Hexagonal SnZrS2Te2 from first principles

SnZrS2Te2 was built from WMoS2Te2 (P-6m2; itself made from MoTe2 by substitution) by replacing Mo by Zr, then replacing W by Sn.

VASP relaxed the cell in rVV10, with PBE PAW potentials (S, Zr_sv, Sn_d, Te), a 500 eV cutoff, Gaussian smearing of 0.1 eV. A copy was also relaxed with r2SCAN+rVV10 (our DFT code) and LDA (our DFT code).

Computing times, on virtual CPUs of a shared Intel Xeon (Granite Rapids) server
Method | k-points | One run
rVV10 (VASP) | 12×12×3 | not given
LDA (our DFT code) | 12×12×3 | 33 s on 1 CPU
r2SCAN+rVV10 (our DFT code) | 12×12×3 | 71 s on 1 CPU
HSE06 (our DFT code) | 7×7×2 | 2.7 min on 2 CPUs
One run is the wall time to compute the 6-atom cell from scratch, at fixed geometry with those k-points, plus any analysis of its bands, orbitals and charges, which differs between methods.

The cell's proportions changed by 26% as it relaxed. A machine-learned potential finds that this structure, once disturbed, distorts and gains at least 105 meV per atom. The density of states is a broadened average over interpolated bands, and can be 20% or more from the value at the Fermi level itself. The formation energy's elemental references include the S8 molecule. The geometry comes from the rVV10 functional, which tends to make lattice constants too large, by up to about 3%.

The crystal is hexagonal (P-6m2). Its primitive cell in POSCAR format:
SnZrS2Te2
1.0
3.3152 0 -1.914
-3.3152 0 -1.914
0 12.8255 0
S Zr Te Sn
2 1 2 1
Direct
0.3333 0.6667 0.8723
0.3333 0.6667 0.1277
0.3333 0.6667 0.5
0 0 0.3507
0 0 0.6493
0 0 0

Property | rVV10 | r2SCAN+rVV10 | LDA
Formation energy (eV/atom) | −0.447 | n/a | −0.495
Volume per atom (Å³) | 27.13 | 26.52 | 24.12
Density of states at E_F (states/eV per atom) | 0.36 | 0.22 | 0.42

It has no band gap in rVV10, and the states at the Fermi level are mainly Te p, S p and Zr d.

At 0 K, rVV10 in our DFT code finds it unstable, with imaginary vibration at the zone centre (down to 98i cm⁻¹).